Crystal record: Pd6CuAg2Zn3 (P-1)

This crystal was modelled from Ir2CuZn (C2/m) by replacing Ir by Pd, then replacing 66.7% of the Cu by Ag in an ordered pattern.

How was it computed?
The geometry is from r2SCAN (500 eV cutoff) under symmetry constraints. Values from PBEsol and the machine-learned potential PET-MAD-S 1.6 follow a separate relaxation.

Computing times, on virtual CPUs of a shared AMD EPYC server
Method | k-points | One run
r2SCAN | 7×6×6 | 2.4 min on 2 CPUs
PBEsol | 7×6×6 | 3.4 min on 1 CPU
PET-MAD-S 1.6 | n/a | under 1 s on 1 CPU
PBEsol+DMFT (w2dynamics) | 8×6×6 | not given
One run is the wall time to compute the 12-atom cell from scratch, at fixed geometry with those k-points, plus any analysis of its bands, orbitals and charges, which differs between methods. DMFT's k-points and times are for primitive cells, which can have fewer atoms, and one run covers its bands and all the iterations of its loop.

The density of states is a broadened average over interpolated bands, and can be 20% or more from the value at the Fermi level itself.

Where are the atoms?
The crystal is triclinic (P-1). Its primitive cell in extended XYZ format, in Å:
12
Lattice="-0.9914 -2.8558 4.7295 3.4244 1.4147 4.6337 -4.3925 4.2458 0.0698" pbc="T T T"
Ag -5.378 1.388 4.801
Ag -0.982 2.824 4.711
Cu -0.984 -0.017 4.721
Zn -1.45 1.393 7.04
Zn -0.488 1.411 2.356
Zn -0.517 -1.427 2.401
Pd 1.315 -0.011 3.466
Pd -2.961 1.377 3.531
Pd 0.454 0.007 8.203
Pd 1.003 1.373 5.873
Pd 0.993 -1.411 5.911
Pd -2.291 2.832 1.246

What is known of its stability?
At 0 K, r2SCAN finds no imaginary vibration at the zone centre. Its r2SCAN energy of mixing from Pd2CuZn and Pd2AgZn in the C2/m structure is +7 meV/atom.

What does the calculation predict?
Property | r2SCAN | PBEsol | PET-MAD-S 1.6
Formation energy (eV/atom) | −0.257 | −0.245 | −0.275
Volume per atom (Å³) | 14.70 | 14.35 | 14.67
Bulk modulus (GPa) | n/a | 162 | 131
Density of states within 0.4 eV of E_F (states/eV per atom) | 0.41 | 0.45 | n/a
Shear modulus (GPa) | n/a | 45 | 40

It has no band gap in r2SCAN. Dynamical mean-field theory (PBEsol+DMFT in w2dynamics; U = 5.1 eV and J = 0.7 eV on Pd d) describes the paramagnet at 600 K. Such results depend on U and J. The paramagnet is a Fermi liquid. It has a mass enhancement of 1.0 and no large unscreened d moment.